ScAsS2 (C2/c)

ScAsS2 was derived from ScBiS2 (C2/c) by replacing Bi by As.

r2SCAN: meta-GGA DFT (our DFT code), gave the structure
PBEsol: plane-wave DFT (our DFT code), relaxed for itself
PET-OMAD-S: machine-learned potential, relaxed for itself

Computing times, on virtual CPUs of a shared AMD EPYC server
Method | k-points | One run
r2SCAN (our DFT code) | 10×6×10 | 2.7 min on 1 CPU
r2SCAN (VASP) | 10×6×10 | not given
PBEsol (our DFT code) | 10×6×10 | 84 s on 1 CPU
r2SCAN+SOC (our DFT code) | 10×6×10 | 81 s on 6 CPUs
OFR2 (VASP) | 10×6×10 | not given
HSE06 (our DFT code) | 8×5×8 | 48 s on 8 CPUs
PET-OMAD-S | n/a | under 1 s on 1 CPU
One run is the wall time to compute the 8-atom cell from scratch, at fixed geometry with those k-points, plus any analysis of its bands, orbitals and charges, which differs between methods.

A machine-learned potential finds that this structure, once disturbed, distorts and gains at least 151 meV per atom. The formation energy's elemental references include the S8 molecule. The density of states is a broadened average over interpolated bands, and can be 20% or more from the value at the Fermi level itself.

The crystal is monoclinic (C2/c). Its primitive cell in extended XYZ format, in Å:
8
Lattice="0 3.6281 0 -0.7926 0 6.1666 7.9083 -1.8141 -0.0492" pbc="T T T"
S 2.244 0.88 1.849
S 4.872 0.934 4.268
S 5.268 -0.934 1.185
S 1.847 2.748 4.933
Sc 3.954 0.907 -0.025
Sc 3.558 -0.907 3.059
As -0.198 0.422 1.542
As -0.594 3.206 4.625

Property | Method and value
Formation energy (eV/atom) | r2SCAN gives −1.137, PBEsol gives −1.024, PET-OMAD-S gives −1.020
Volume per atom (Å³) | r2SCAN gives 22.10, PBEsol gives 21.20, PET-OMAD-S gives 21.15
Density of states at E_F (states/eV per atom) | r2SCAN gives 0.20, PBEsol gives 0.20

It has no band gap in r2SCAN. It has none in HSE06 either.

At 0 K, PET-OMAD-S finds it unstable, with imaginary vibration at the zone centre (down to 149i cm⁻¹).